Relaxed structures: LaSi2NbO8

One point defect at a time was put into LaSi2NbO8: O vacancy (site 2 of 2); Nb-on-Si antisite (site 1 of 2); Si vacancy (site 2 of 2). The perfect cell has 36 atoms. Its lattice was held, and the atoms relaxed.

A neutral O vacancy (site 2 of 2) in LaSi2NbO8 (I-4m2), 36-atom cell, relaxed in PBE (Quantum ESPRESSO):
35
Lattice="0 6.9572 0 6.9572 0 0 3.4786 -3.4786 -9.0411" pbc="T T T"
Si 6.953 0 -9.031
O 5.543 3.479 -8.512
O 5.8 0 -7.867
O 8.116 0 -7.881
Si 7.047 3.479 -7.567
La 3.478 0 -7.531
O 3.403 -2.333 -7.231
O 3.403 2.333 -7.231
O 6.899 -2.097 -6.58
O 6.899 2.097 -6.58
Si 3.402 3.479 -6.05
Nb 6.945 0 -6.019
O 4.805 0 -5.468
O 9.043 0 -5.463
O 2.249 3.479 -4.891
O 4.552 3.479 -4.872
Si 3.449 0 -4.509
La 6.874 3.479 -4.534
O 6.926 -1.159 -4.15
O 6.926 1.159 -4.15
O 3.464 -1.364 -3.544
O 3.464 1.364 -3.544
Si 6.983 0 -2.996
Nb 3.407 3.479 -3.02
O 1.406 3.479 -2.503
O 5.63 3.479 -2.436
O 1.256 0 -1.919
O 5.894 0 -1.733
La 3.559 0 -1.482
Si 7.003 3.479 -1.511
O 3.465 2.32 -1.153
O 3.465 4.637 -1.153
O 7.062 2.119 -0.558
O 7.062 4.838 -0.558
Nb 0.209 0 -0.019

A neutral Nb-on-Si antisite (site 1 of 2) in LaSi2NbO8 (I-4m2), 36-atom cell, spin-polarized, relaxed in PBE (Quantum ESPRESSO):
{"group": "I-4m2", "cell": {"a": 6.957, "c": 18.082}, "sites": [["La", "2d", 0, 0.5, 0.75], ["La", "4f", 0, 0.5, 0.0767], ["Nb", "2b", 0, 0, 0.5], ["Nb", "2c", 0, 0.5, 0.25], ["Nb", "4e", 0, 0, 0.1622], ["O", "8i", 0, 0.1666, 0.7308], ["O", "8i", 0, 0.1671, 0.0626], ["O", "8i", 0, 0.1685, 0.3964], ["O", "8i", 0, 0.2861, 0.1906], ["O", "8i", 0, 0.3035, 0.864], ["O", "8i", 0, 0.3041, 0.532], ["Si", "2a", 0, 0, 0], ["Si", "4e", 0, 0, 0.3329], ["Si", "4f", 0, 0.5, 0.585]]}

A neutral Si vacancy (site 2 of 2) in LaSi2NbO8 (I-4m2), 36-atom cell, relaxed in PBE (Quantum ESPRESSO):
{"group": "C2", "cell": {"a": 9.839, "b": 9.839, "c": 10.293, "beta": 118.55}, "sites": [["La", "2b", 0, 0.4295, 0.5], ["La", "4c", 0.1977, 0.8932, 0.8386], ["Nb", "2a", 0, 0.6787, 0], ["Nb", "4c", 0.1604, 0.1629, 0.3507], ["O", "4c", 0.0084, 0.1183, 0.1449], ["O", "4c", 0.0205, 0.7564, 0.2057], ["O", "4c", 0.0239, 0.0078, 0.3794], ["O", "4c", 0.0263, 0.3258, 0.7209], ["O", "4c", 0.112, 0.2207, 0.1462], ["O", "4c", 0.1286, 0.5169, 0.9381], ["O", "4c", 0.1539, 0.8161, 0.6002], ["O", "4c", 0.159, 0.5768, 0.4515], ["O", "4c", 0.1752, 0.8263, 0.055], ["O", "4c", 0.1771, 0.2476, 0.5457], ["O", "4c", 0.1832, 0.5903, 0.1919], ["O", "4c", 0.2159, 0.5164, 0.7207], ["Si", "2b", 0, 0.912, 0.5], ["Si", "4c", 0.1711, 0.6699, 0.3265], ["Si", "4c", 0.1729, 0.4234, 0.8286]]}
